Relaxed structures: Cd4SnS4Se

Films of Cd4SnS4Se with (11-20) faces were cut to different thicknesses. Each has the bulk's composition, and bare surfaces. The in-plane lattice was held at the bulk's, and all atoms relaxed.

Cd4SnS4Se (R3m), relaxed in r2SCAN:
{"group": "R3m", "cell": {"a": 3.936, "c": 48.294}, "sites": [["Cd", "3a", 0, 0, 0.0049], ["Cd", "3a", 0, 0, 0.1965], ["Cd", "3a", 0, 0, 0.4021], ["Cd", "3a", 0, 0, 0.7993], ["S", "3a", 0, 0, 0.1004], ["S", "3a", 0, 0, 0.498], ["S", "3a", 0, 0, 0.7027], ["S", "3a", 0, 0, 0.8949], ["Se", "3a", 0, 0, 0.3032], ["Sn", "3a", 0, 0, 0.598]]}

Cd4SnS4Se (R3m), relaxed in PBEsol:
{"group": "R3m", "cell": {"a": 3.894, "c": 47.703}, "sites": [["Cd", "3a", 0, 0, 0.2008], ["Cd", "3a", 0, 0, 0.5978], ["Cd", "3a", 0, 0, 0.8037], ["Cd", "3a", 0, 0, 0.9949], ["S", "3a", 0, 0, 0.1047], ["S", "3a", 0, 0, 0.2975], ["S", "3a", 0, 0, 0.5017], ["S", "3a", 0, 0, 0.8996], ["Se", "3a", 0, 0, 0.6972], ["Sn", "3a", 0, 0, 0.4022]]}

The (11-20) surface of Cd4SnS4Se (R3m), 3.9 Å film, relaxed in r2SCAN:
20
Lattice="16.2544 0.0026 0 -0.9544 6.7511 0 0 0 14.947" pbc="T T F"
S 1.18 6.641 5.982
S 4.412 3.678 6.229
S 7.965 0.882 6.275
Sn 12.742 0.868 6.451
Se 14.043 3.756 6.467
S 10.687 5.03 6.61
Cd 15.312 6.037 6.912
Cd 9.189 2.92 7.292
Cd 5.614 5.611 7.428
Cd 3.006 1.722 7.491
Cd 6.092 2.235 7.519
Cd 2.528 5.098 7.456
Cd 8.712 6.296 7.655
Cd 15.789 2.661 8.035
S 11.164 1.654 8.337
Se 14.52 0.381 8.48
Sn 12.264 4.244 8.496
S 4.889 0.302 8.718
S 7.488 4.257 8.672
S 1.658 3.266 8.965

The (11-20) surface of Cd4SnS4Se (R3m), 3.9 Å film, relaxed in PBEsol:
20
Lattice="16.0618 0.0002 0 -0.9441 6.678 0 0 0 14.947" pbc="T T F"
S 1.174 6.562 5.988
S 7.868 0.883 6.243
S 4.369 3.651 6.211
Se 13.87 3.698 6.433
Sn 12.573 0.875 6.487
S 10.543 4.951 6.541
Cd 15.134 5.966 6.944
Cd 9.076 2.874 7.339
Cd 5.555 5.563 7.434
Cd 2.985 1.706 7.481
Cd 6.027 2.224 7.513
Cd 2.513 5.045 7.466
Cd 8.604 6.214 7.608
Cd 15.606 2.627 8.003
S 11.015 1.612 8.406
Se 14.342 0.359 8.514
Sn 12.101 4.214 8.46
S 4.841 0.312 8.736
S 7.396 4.222 8.704
S 1.646 3.223 8.959

The (11-20) surface of Cd4SnS4Se (R3m), 5.8 Å film, relaxed in r2SCAN:
30
Lattice="16.2544 0.0026 0 -0.9544 6.7511 0 0 0 16.894" pbc="T T F"
Sn 12.649 0.588 6.232
Se 14.144 4.713 6.477
S 7.831 0.515 6.57
S 1.477 1.099 6.574
S 4.306 4.154 6.554
Cd 8.881 5.689 6.629
Cd 6.165 2.455 6.735
S 11.095 2.524 6.69
Cd -0.287 2.865 6.672
Cd 2.452 6.031 6.744
S 4.742 0.805 8.447
Se 14.23 1.402 8.447
Cd 9.253 1.81 8.447
Cd 2.901 2.644 8.447
Sn 12.577 3.703 8.447
S 7.739 3.978 8.447
S 1.126 4.546 8.447
Cd 5.61 5.637 8.447
S 10.788 5.778 8.447
Cd -0.796 6.358 8.447
Cd 2.452 6.031 10.15
Cd 6.165 2.455 10.159
S 11.095 2.524 10.204
Cd -0.287 2.865 10.222
S 7.831 0.515 10.324
S 1.477 1.099 10.32
S 4.306 4.154 10.34
Cd 8.881 5.689 10.265
Se 14.144 4.713 10.417
Sn 12.649 0.588 10.662

The (11-20) surface of Cd4SnS4Se (R3m), 5.8 Å film, relaxed in PBEsol:
30
Lattice="16.0618 0.0002 0 -0.9441 6.678 0 0 0 16.894" pbc="T T F"
Sn 12.56 0.547 6.264
Se 13.951 4.707 6.478
S 7.712 0.466 6.586
S 1.452 1.102 6.594
S 4.227 4.086 6.575
S 10.95 2.462 6.691
Cd -0.282 2.879 6.678
Cd 8.778 5.63 6.658
Cd 6.101 2.43 6.752
Cd 2.427 5.984 6.752
S 4.705 0.804 8.447
Se 14.102 1.424 8.447
Cd 9.142 1.75 8.447
Cd 2.851 2.609 8.447
Sn 12.413 3.656 8.447
S 7.674 3.924 8.447
S 1.098 4.519 8.447
Cd 5.522 5.538 8.447
S 10.676 5.722 8.447
Cd -0.792 6.306 8.447
Cd 6.101 2.43 10.142
Cd 2.427 5.984 10.142
S 10.95 2.462 10.203
Cd -0.282 2.879 10.216
Cd 8.778 5.63 10.236
S 7.712 0.466 10.308
S 1.452 1.102 10.3
S 4.227 4.086 10.319
Se 13.951 4.707 10.416
Sn 12.56 0.547 10.63

The (11-20) surface of Cd4SnS4Se (R3m), 7.8 Å film, relaxed in r2SCAN:
40
Lattice="16.2544 0.0026 0 -0.9544 6.7511 0 0 0 18.8411" pbc="T T F"
Se 14.197 4.814 5.74
Sn 12.571 0.92 6.119
S 1.717 1.291 6.313
S 10.795 2.946 6.411
S 7.943 0.14 6.461
Cd -0.176 3.141 6.64
S 4.294 4.006 6.559
Cd 6.134 2.124 6.898
Cd 8.869 4.969 6.874
Cd 2.494 6.03 6.888
Cd -0.893 6.483 7.412
Sn 12.596 4.119 7.893
Se 14.389 1.639 8.033
Cd 9.432 1.469 8.09
S 10.491 6.413 8.094
Cd 5.662 5.467 8.179
Cd 2.808 2.642 8.262
S 0.95 4.746 8.439
S 7.677 3.469 8.527
S 4.797 0.704 8.555
S 8.154 0.093 10.314
S 4.32 4.08 10.286
S 1.427 1.371 10.402
Cd 2.331 6.018 10.579
Cd 6.139 2.091 10.662
S 10.968 3.038 10.748
Cd 8.955 4.845 10.751
Se 13.911 5.014 10.808
Sn 13.073 0.744 10.948
Cd -0.416 3.108 11.429
Cd 5.656 5.5 11.943
Cd 9.347 1.594 11.967
Cd 2.971 2.654 11.953
Cd -0.654 6.517 12.201
S 4.772 0.631 12.282
S 7.466 3.515 12.38
S 10.318 6.321 12.43
S 1.239 4.667 12.528
Sn 12.094 4.296 12.722
Se 14.674 1.438 13.101

The (11-20) surface of Cd4SnS4Se (R3m), 7.8 Å film, relaxed in PBEsol:
40
Lattice="16.0618 0.0002 0 -0.9441 6.678 0 0 0 18.8411" pbc="T T F"
Se 13.947 4.94 6.077
Sn 12.56 0.903 6.349
S 10.644 2.855 6.449
S 7.891 0.098 6.49
S 1.549 1.207 6.47
S 4.238 3.945 6.567
Cd -0.199 3.177 6.724
Cd 6.091 2.083 6.909
Cd 8.811 4.879 6.871
Cd 2.43 5.965 6.919
Cd -0.896 6.43 7.936
Cd 9.305 1.434 8.142
Sn 12.305 4.06 8.086
Cd 2.824 2.581 8.242
Cd 5.609 5.377 8.184
S 10.383 6.293 8.233
Se 14.265 1.806 8.333
S 0.999 4.642 8.542
S 4.771 0.673 8.555
S 7.586 3.435 8.553
S 8.058 0.096 10.288
S 1.471 1.303 10.299
S 4.299 4.012 10.286
Se 13.793 5.145 10.508
S 10.855 2.954 10.608
Cd 2.352 5.92 10.599
Cd 6.081 2.038 10.657
Cd 8.833 4.773 10.699
Sn 12.778 0.721 10.755
Cd -0.424 3.09 10.905
Cd 2.902 2.626 11.922
Cd 5.619 5.422 11.932
Cd 9.283 1.54 11.97
Cd -0.671 6.516 12.117
S 4.71 0.606 12.274
S 7.419 3.437 12.351
S 1.077 4.546 12.371
S 10.172 6.194 12.392
Sn 12.088 4.242 12.492
Se 14.419 1.601 12.764
